Computed properties of Pt2SnGeSe2 (P21)

Pt2SnGeSe2 was modelled from PtSnSe (Pca21) by replacing 50% of the Sn by Ge in an ordered pattern.

Method
VASP relaxed the cell in HSE06, with PBE PAW potentials (Ge_d, Se, Sn_d, Pt), a 500 eV cutoff, Gaussian smearing of 0.02 eV, 25% exact exchange screened at 0.2 1/Å, and energies, forces and stresses corrected to twice the k-points along each axis by r2SCAN's change. A copy was also relaxed with r2SCAN (VASP) and the machine-learned potential PET-OMat-S.

Computing times, on virtual CPUs of a shared Intel Xeon server
Method | k-points | One run
HSE06 (VASP) | 2×2×2 | not given
r2SCAN (VASP) | 4×4×4 | not given
GLLB-SC (GPAW) | 4×4×4 | 3.5 min on 2 CPUs
rMS-RPBEl (VASP) | 4×4×4 | not given
r2SCAN0 (VASP) | 2×2×2 | not given
PET-OMat-S | n/a | under 1 s on 1 CPU
One run is the wall time to compute the 12-atom cell from scratch, at fixed geometry with those k-points, plus any analysis of its bands, orbitals and charges, which differs between methods. Semilocal runs correct the energies, forces and stresses of HSE06 (VASP) for a coarse k-mesh, and a single run's time leaves them out.

Spin-orbit coupling is left out of the properties listed below, though the crystal holds Pt. The HSE06 k-mesh is coarse, which can put its gap about 0.1 eV off.

Structure
data_Pt2SnGeSe2
_symmetry_space_group_name_H-M 'P21'
_symmetry_Int_Tables_number 4
_cell_length_a 6.158
_cell_length_b 6.128
_cell_length_c 6.201
_cell_angle_alpha 90
_cell_angle_beta 91.62
_cell_angle_gamma 90
loop_
_atom_site_label
_atom_site_fract_x
_atom_site_fract_y
_atom_site_fract_z
Se1 0.8781 0.3805 0.1276
Se2 0.3824 0.3825 0.8621
Sn1 0.1244 0.6207 0.3798
Ge1 0.3843 0.1162 0.3696
Pt1 0.0112 0.0057 0.2434
Pt2 0.5045 0.4907 0.258

Properties
Band gap (eV): HSE06 gives 0.64, r2SCAN gives 0.36
Formation energy (eV/atom): HSE06 gives −0.677, r2SCAN gives −0.610, PET-OMat-S gives −0.539
Volume per atom (Å³): HSE06 gives 19.49, r2SCAN gives 19.82, PET-OMat-S gives 20.25
Bulk modulus (GPa): PET-OMat-S gives 108

In HSE06 the gap is indirect. r2SCAN0 typically makes a semiconductor's gap 0.7 eV too wide. The hybrid r2SCAN0 in the program VASP disagrees on the band gap, giving 1.58 eV.

Stability
At 0 K, PET-OMat-S finds no imaginary vibration at the zone centre. Its HSE06 energy of mixing from PtSnSe and PtGeSe in the Pca21 structure is +22 meV/atom.